Relaxed structures: BaO

In BaO, one Ba atom in 16 was replaced by Sr, Y or La. All runs used one cell of 32 atoms, in which the atoms and the lattice relaxed.

Sr substituting for Ba in BaO (P42/mnm), 1 in 16, relaxed in r2SCAN:
{"group": "Imm2", "cell": {"a": 9.873, "b": 17.672, "c": 9.821}, "sites": [["Ba", "2a", 0, 0, 0.81], ["Ba", "2b", 0, 0.5, 0.1958], ["Ba", "2b", 0, 0.5, 0.8131], ["Ba", "4d", 0, 0.2486, 0.8091], ["Ba", "4d", 0, 0.2493, 0.1906], ["Ba", "8e", 0.1893, 0.1234, 0.4936], ["Ba", "8e", 0.1917, 0.3751, 0.5044], ["O", "4c", 0.1741, 0, 0.006], ["O", "4c", 0.1766, 0.5, 0.0048], ["O", "4d", 0, 0.1182, 0.3104], ["O", "4d", 0, 0.1239, 0.6731], ["O", "4d", 0, 0.3739, 0.3272], ["O", "4d", 0, 0.3747, 0.6819], ["O", "8e", 0.1783, 0.2509, 0.0002], ["Sr", "2a", 0, 0, 0.1817]]}

Sr substituting for Ba in BaO (P42/mnm), 1 in 16, relaxed in PBEsol:
{"group": "Imm2", "cell": {"a": 9.838, "b": 17.333, "c": 9.787}, "sites": [["Ba", "2a", 0, 0, 0.8121], ["Ba", "2b", 0, 0.5, 0.1937], ["Ba", "2b", 0, 0.5, 0.8134], ["Ba", "4d", 0, 0.2487, 0.8103], ["Ba", "4d", 0, 0.2491, 0.1894], ["Ba", "8e", 0.1882, 0.1235, 0.4943], ["Ba", "8e", 0.1905, 0.3751, 0.5038], ["O", "4c", 0.1728, 0, 0.0065], ["O", "4c", 0.1753, 0.5, 0.0039], ["O", "4d", 0, 0.1185, 0.3131], ["O", "4d", 0, 0.1239, 0.6725], ["O", "4d", 0, 0.374, 0.3278], ["O", "4d", 0, 0.3746, 0.6795], ["O", "8e", 0.1768, 0.2509, 0.0001], ["Sr", "2a", 0, 0, 0.182]]}

Y substituting for Ba in BaO (P42/mnm), 1 in 16, spin-polarized, relaxed in r2SCAN:
{"group": "Imm2", "cell": {"a": 10.005, "b": 17.179, "c": 9.936}, "sites": [["Ba", "2a", 0, 0, 0.8126], ["Ba", "2b", 0, 0.5, 0.1937], ["Ba", "2b", 0, 0.5, 0.8109], ["Ba", "4d", 0, 0.2471, 0.8092], ["Ba", "4d", 0, 0.2484, 0.1884], ["Ba", "8e", 0.1885, 0.1219, 0.4913], ["Ba", "8e", 0.1914, 0.3749, 0.5052], ["O", "4c", 0.1585, 0, 0.0331], ["O", "4c", 0.1728, 0.5, 0.0004], ["O", "4d", 0, 0.1066, 0.2999], ["O", "4d", 0, 0.1207, 0.6686], ["O", "4d", 0, 0.3727, 0.6758], ["O", "4d", 0, 0.3728, 0.3307], ["O", "8e", 0.176, 0.2517, 0.001], ["Y", "2a", 0, 0, 0.1808]]}

Y substituting for Ba in BaO (P42/mnm), 1 in 16, spin-polarized, relaxed in PBEsol:
{"group": "Imm2", "cell": {"a": 9.899, "b": 17.006, "c": 9.832}, "sites": [["Ba", "2a", 0, 0, 0.8129], ["Ba", "2b", 0, 0.5, 0.194], ["Ba", "2b", 0, 0.5, 0.8104], ["Ba", "4d", 0, 0.2472, 0.809], ["Ba", "4d", 0, 0.2482, 0.1887], ["Ba", "8e", 0.1887, 0.122, 0.4917], ["Ba", "8e", 0.1916, 0.3748, 0.5046], ["O", "4c", 0.1585, 0, 0.0323], ["O", "4c", 0.1722, 0.5, 0.0004], ["O", "4d", 0, 0.107, 0.3015], ["O", "4d", 0, 0.1207, 0.6684], ["O", "4d", 0, 0.3727, 0.6747], ["O", "4d", 0, 0.3728, 0.331], ["O", "8e", 0.1751, 0.2517, 0.001], ["Y", "2a", 0, 0, 0.1815]]}

La substituting for Ba in BaO (P42/mnm), 1 in 16, spin-polarized, relaxed in r2SCAN:
{"group": "Imm2", "cell": {"a": 10.018, "b": 17.288, "c": 9.996}, "sites": [["Ba", "2a", 0, 0, 0.8111], ["Ba", "2b", 0, 0.5, 0.1892], ["Ba", "2b", 0, 0.5, 0.8083], ["Ba", "4d", 0, 0.2485, 0.8097], ["Ba", "4d", 0, 0.2494, 0.1883], ["Ba", "8e", 0.1898, 0.1235, 0.4971], ["Ba", "8e", 0.19, 0.3745, 0.5014], ["La", "2a", 0, 0, 0.1874], ["O", "4c", 0.1625, 0, 0.0252], ["O", "4c", 0.1742, 0.5, 0.997], ["O", "4d", 0, 0.1136, 0.3109], ["O", "4d", 0, 0.1221, 0.6725], ["O", "4d", 0, 0.3732, 0.6729], ["O", "4d", 0, 0.3742, 0.3268], ["O", "8e", 0.1754, 0.2507, 0.0009]]}

La substituting for Ba in BaO (P42/mnm), 1 in 16, spin-polarized, relaxed in PBEsol:
{"group": "Imm2", "cell": {"a": 9.911, "b": 17.109, "c": 9.892}, "sites": [["Ba", "2a", 0, 0, 0.8109], ["Ba", "2b", 0, 0.5, 0.1898], ["Ba", "2b", 0, 0.5, 0.8082], ["Ba", "4d", 0, 0.2485, 0.8095], ["Ba", "4d", 0, 0.2494, 0.1886], ["Ba", "8e", 0.19, 0.1235, 0.4972], ["Ba", "8e", 0.1902, 0.3745, 0.5012], ["La", "2a", 0, 0, 0.1877], ["O", "4c", 0.1621, 0, 0.0242], ["O", "4c", 0.1735, 0.5, 0.9974], ["O", "4d", 0, 0.1138, 0.3119], ["O", "4d", 0, 0.1222, 0.6719], ["O", "4d", 0, 0.3732, 0.6721], ["O", "4d", 0, 0.3741, 0.3275], ["O", "8e", 0.1745, 0.2507, 0.0009]]}
